Relaxed structures: SiC

A uniaxial stress strained SiC along [110]. Positive strain is tensile. The atoms and the rest of the lattice relaxed, so that the only stress is the imposed one.

SiC (F-43m), -0.75% uniaxial strain along [110], relaxed in PBE (GPAW):
{"group": "Imm2", "cell": {"a": 3.078, "b": 3.1, "c": 4.398}, "sites": [["C", "2a", 0, 0, 0.9997], ["Si", "2b", 0, 0.5, 0.7503]]}

SiC (F-43m), +0.75% uniaxial strain along [110], relaxed in PBE (GPAW):
{"group": "Imm2", "cell": {"a": 3.103, "b": 3.125, "c": 4.375}, "sites": [["C", "2a", 0, 0, 0.0003], ["Si", "2b", 0, 0.5, 0.2497]]}

SiC (F-43m), +1.5% uniaxial strain along [110], other dimensions held, relaxed in PBE (GPAW):
{"group": "Imm2", "cell": {"a": 3.102, "b": 3.148, "c": 4.386}, "sites": [["C", "2a", 0, 0, 0.9993], ["Si", "2b", 0, 0.5, 0.7507]]}
